Relaxed structures: Ge3Si5

In Ge3Si5 at 8 GPa, every Ge atom was replaced by C or Sn. Each began in the structure of Ge3Si5, and the atoms and the lattice relaxed at 8 GPa within its symmetry.

Ge3Si5 (Cm), at 8 GPa, relaxed in LDA (VASP):
{"group": "Cm", "cell": {"a": 14.054, "b": 3.762, "c": 6.511, "beta": 117.6}, "sites": [["Ge", "2a", 0.0348, 0, 0.698], ["Ge", "2a", 0.2787, 0, 0.6106], ["Ge", "2a", 0.4683, 0, 0.8041], ["Si", "2a", 0.0307, 0.5, 0.2007], ["Si", "2a", 0.2156, 0.5, 0.3784], ["Si", "2a", 0.2215, 0, 0.8919], ["Si", "2a", 0.2825, 0.5, 0.1171], ["Si", "2a", 0.468, 0.5, 0.2992]]}

C3Si5 (Cm), at 8 GPa, relaxed in LDA (VASP):
{"group": "Cm", "cell": {"a": 10.484, "b": 2.589, "c": 7.25, "beta": 115.88}, "sites": [["C", "2a", 0.0315, 0.5, 0.262], ["C", "2a", 0.1891, 0.5, 0.3478], ["C", "2a", 0.4701, 0.5, 0.3048], ["Si", "2a", 0.0024, 0.5, 0.9734], ["Si", "2a", 0.0037, 0, 0.5948], ["Si", "2a", 0.2483, 0, 0.8284], ["Si", "2a", 0.264, 0.5, 0.1494], ["Si", "2a", 0.2908, 0, 0.5393]]}

Sn3Si5 (Cm), at 8 GPa, relaxed in LDA (VASP):
{"group": "Cm", "cell": {"a": 14.718, "b": 3.932, "c": 6.844, "beta": 116.86}, "sites": [["Si", "2a", 0.0212, 0.5, 0.2037], ["Si", "2a", 0.1974, 0.5, 0.3393], ["Si", "2a", 0.2427, 0, 0.9281], ["Si", "2a", 0.2873, 0.5, 0.1315], ["Si", "2a", 0.4664, 0.5, 0.2989], ["Sn", "2a", 0.0553, 0, 0.7068], ["Sn", "2a", 0.2647, 0, 0.585], ["Sn", "2a", 0.465, 0, 0.8067]]}
